Tetragonal Pb4Bi2O from first principles

Pb4Bi2O was modelled from Ca4Bi2O (I4/mmm) by replacing Ca by Pb.

r2SCAN: meta-GGA DFT (our DFT code), gave the structure
PBEsol: plane-wave DFT (our DFT code), relaxed for itself
MACE-MPA-0: machine-learned potential, relaxed for itself
TASK: meta-GGA DFT (VASP), at the r2SCAN geometry

Computing times, on virtual CPUs of a shared AMD EPYC server
Method | k-points | One run
r2SCAN (our DFT code) | 8×8×8 | 73 s on 1 CPU
PBEsol (our DFT code) | 8×8×8 | 48 s on 1 CPU
r2SCAN+rVV10 (our DFT code) | 8×8×8 | 52 s on 1 CPU
TASK (VASP) | 8×8×8 | not given
HISS+SOC (our DFT code) | 5×5×5 | 3.2 min on 12 CPUs
HSE06 (VASP) | 5×5×5 | not given
MACE-MPA-0 | n/a | under 1 s on 1 CPU
One run is the wall time to compute the 7-atom cell from scratch, at fixed geometry with those k-points, plus any analysis of its bands, orbitals and charges, which differs between methods.

A machine-learned potential finds that this structure, once disturbed, distorts and gains at least 8 meV per atom. TASK is a meta-GGA for band gaps, whose exchange depends strongly on the kinetic energy density, with LDA correlation. The density of states is a broadened average over interpolated bands, and can be 20% or more from the value at the Fermi level itself.

Property | Method and value
Formation energy (eV/atom) | r2SCAN gives −0.258, PBEsol gives −0.232, MACE-MPA-0 gives −0.255
Volume per atom (Å³) | r2SCAN gives 29.45, PBEsol gives 28.54, MACE-MPA-0 gives 29.99
Bulk modulus (GPa) | PBEsol gives 52
Density of states at E_F (states/eV per atom) | r2SCAN gives 0.19, PBEsol gives 0.24, TASK gives 0.12
Shear modulus (GPa) | PBEsol gives 14
Highest phonon at Γ (cm⁻¹) | r2SCAN gives 102, PBEsol gives 140, MACE-MPA-0 gives 82

It has no band gap in r2SCAN, and the states at the Fermi level are mainly Pb p and Bi p. Local-orbital vdW-DF-cx in the program SIESTA disagrees on the highest TO phonon at Γ, giving 187 cm⁻¹. BLYP in the program VASP disagrees on the volume per atom, giving 32.37 Å³.

At 0 K, r2SCAN finds it unstable, with imaginary vibration at the zone centre (down to 132i cm⁻¹).

The crystal is tetragonal (I4/mmm). Its primitive cell in extended XYZ format, in Å:
7
Lattice="0 -4.9627 0 -4.9627 0 0 2.4814 -2.4814 -8.3709" pbc="T T T"
O 0 0 0
Pb 0 -2.481 0
Pb -2.481 0 0
Pb -2.481 -2.481 -5.662
Pb 0 -4.963 -2.709
Bi -2.481 -2.481 -2.377
Bi 0 -4.963 -5.994